Relaxed structures: NaLi3Cl2I2

In NaLi3Cl2I2, every Li atom was replaced by K or Ag. Each began in the structure of NaLi3Cl2I2, and the atoms and the lattice relaxed within its symmetry.

NaLi3Cl2I2 (C2), relaxed in PBEsol:
{"group": "C2", "cell": {"a": 13.006, "b": 5.993, "c": 6.219, "beta": 114.65}, "sites": [["Cl", "4c", 0.1367, 0.6132, 0.9142], ["I", "4c", 0.1291, 0.1546, 0.3709], ["Li", "2a", 0, 0.4199, 0], ["Li", "4c", 0.2492, 0.8746, 0.2002], ["Na", "2b", 0, 0.7952, 0.5]]}
